Relaxed structures: Pb2TiO4

Hydrostatic pressure was applied to Pb2TiO4. The atoms and the lattice relaxed at each pressure.

Pb2TiO4 (I4/mmm), unstable to distortion according to a learned potential, relaxed in TM (VASP):
{"group": "I4/mmm", "cell": {"a": 3.908, "c": 12.884}, "sites": [["O", "4c", 0, 0.5, 0], ["O", "4e", 0, 0, 0.1556], ["Pb", "4e", 0, 0, 0.3508], ["Ti", "2a", 0, 0, 0]]}

Pb2TiO4 (I4/mmm), at 3 GPa, relaxed in HSE06 (VASP):
{"group": "I4/mmm", "cell": {"a": 3.871, "c": 12.778}, "sites": [["O", "4c", 0, 0.5, 0], ["O", "4e", 0, 0, 0.1547], ["Pb", "4e", 0, 0, 0.3509], ["Ti", "2a", 0, 0, 0]]}

Pb2TiO4 (I4/mmm), at 3 GPa, relaxed in PBEsol (VASP):
{"group": "I4/mmm", "cell": {"a": 3.862, "c": 12.719}, "sites": [["O", "4c", 0, 0.5, 0], ["O", "4e", 0, 0, 0.1563], ["Pb", "4e", 0, 0, 0.3504], ["Ti", "2a", 0, 0, 0]]}

Pb2TiO4 (I4/mmm), at 3 GPa, relaxed in r2SCAN (VASP):
{"group": "I4/mmm", "cell": {"a": 3.882, "c": 12.801}, "sites": [["O", "4c", 0, 0.5, 0], ["O", "4e", 0, 0, 0.1556], ["Pb", "4e", 0, 0, 0.3504], ["Ti", "2a", 0, 0, 0]]}

Pb2TiO4 (I4/mmm), at 3 GPa, relaxed in TM (VASP):
{"group": "I4/mmm", "cell": {"a": 3.884, "c": 12.791}, "sites": [["O", "4c", 0, 0.5, 0], ["O", "4e", 0, 0, 0.1564], ["Pb", "4e", 0, 0, 0.3503], ["Ti", "2a", 0, 0, 0]]}

Pb2TiO4 (I4/mmm), at 6 GPa, relaxed in HSE06 (VASP):
{"group": "I4/mmm", "cell": {"a": 3.848, "c": 12.691}, "sites": [["O", "4c", 0, 0.5, 0], ["O", "4e", 0, 0, 0.1555], ["Pb", "4e", 0, 0, 0.3504], ["Ti", "2a", 0, 0, 0]]}

Pb2TiO4 (I4/mmm), at 6 GPa, relaxed in PBEsol (VASP):
{"group": "I4/mmm", "cell": {"a": 3.838, "c": 12.638}, "sites": [["O", "4c", 0, 0.5, 0], ["O", "4e", 0, 0, 0.157], ["Pb", "4e", 0, 0, 0.3501], ["Ti", "2a", 0, 0, 0]]}

Pb2TiO4 (I4/mmm), at 6 GPa, relaxed in r2SCAN (VASP):
{"group": "I4/mmm", "cell": {"a": 3.859, "c": 12.718}, "sites": [["O", "4c", 0, 0.5, 0], ["O", "4e", 0, 0, 0.1563], ["Pb", "4e", 0, 0, 0.3501], ["Ti", "2a", 0, 0, 0]]}

Pb2TiO4 (I4/mmm), at 6 GPa, relaxed in TM (VASP):
{"group": "I4/mmm", "cell": {"a": 3.862, "c": 12.706}, "sites": [["O", "4c", 0, 0.5, 0], ["O", "4e", 0, 0, 0.157], ["Pb", "4e", 0, 0, 0.3501], ["Ti", "2a", 0, 0, 0]]}

Pb2TiO4 (I4/mmm), at 9 GPa, relaxed in HSE06 (VASP):
{"group": "I4/mmm", "cell": {"a": 3.827, "c": 12.615}, "sites": [["O", "4c", 0, 0.5, 0], ["O", "4e", 0, 0, 0.1561], ["Pb", "4e", 0, 0, 0.3501], ["Ti", "2a", 0, 0, 0]]}

Pb2TiO4 (I4/mmm), at 9 GPa, relaxed in PBEsol (VASP):
{"group": "I4/mmm", "cell": {"a": 3.817, "c": 12.566}, "sites": [["O", "4c", 0, 0.5, 0], ["O", "4e", 0, 0, 0.1575], ["Pb", "4e", 0, 0, 0.3499], ["Ti", "2a", 0, 0, 0]]}

Pb2TiO4 (I4/mmm), at 9 GPa, relaxed in r2SCAN (VASP):
{"group": "I4/mmm", "cell": {"a": 3.837, "c": 12.644}, "sites": [["O", "4c", 0, 0.5, 0], ["O", "4e", 0, 0, 0.1569], ["Pb", "4e", 0, 0, 0.3498], ["Ti", "2a", 0, 0, 0]]}

Pb2TiO4 (I4/mmm), at 9 GPa, relaxed in TM (VASP):
{"group": "I4/mmm", "cell": {"a": 3.843, "c": 12.633}, "sites": [["O", "4c", 0, 0.5, 0], ["O", "4e", 0, 0, 0.1576], ["Pb", "4e", 0, 0, 0.3499], ["Ti", "2a", 0, 0, 0]]}

Pb2TiO4 (I4/mmm), at 12 GPa, relaxed in HSE06 (VASP):
{"group": "I4/mmm", "cell": {"a": 3.807, "c": 12.547}, "sites": [["O", "4c", 0, 0.5, 0], ["O", "4e", 0, 0, 0.1566], ["Pb", "4e", 0, 0, 0.3498], ["Ti", "2a", 0, 0, 0]]}

Pb2TiO4 (I4/mmm), at 12 GPa, relaxed in PBEsol (VASP):
{"group": "I4/mmm", "cell": {"a": 3.797, "c": 12.501}, "sites": [["O", "4c", 0, 0.5, 0], ["O", "4e", 0, 0, 0.1579], ["Pb", "4e", 0, 0, 0.3497], ["Ti", "2a", 0, 0, 0]]}

Pb2TiO4 (I4/mmm), at 12 GPa, relaxed in r2SCAN (VASP):
{"group": "I4/mmm", "cell": {"a": 3.817, "c": 12.577}, "sites": [["O", "4c", 0, 0.5, 0], ["O", "4e", 0, 0, 0.1573], ["Pb", "4e", 0, 0, 0.3496], ["Ti", "2a", 0, 0, 0]]}

Pb2TiO4 (I4/mmm), at 12 GPa, relaxed in TM (VASP):
{"group": "I4/mmm", "cell": {"a": 3.823, "c": 12.562}, "sites": [["O", "4c", 0, 0.5, 0], ["O", "4e", 0, 0, 0.1581], ["Pb", "4e", 0, 0, 0.3497], ["Ti", "2a", 0, 0, 0]]}
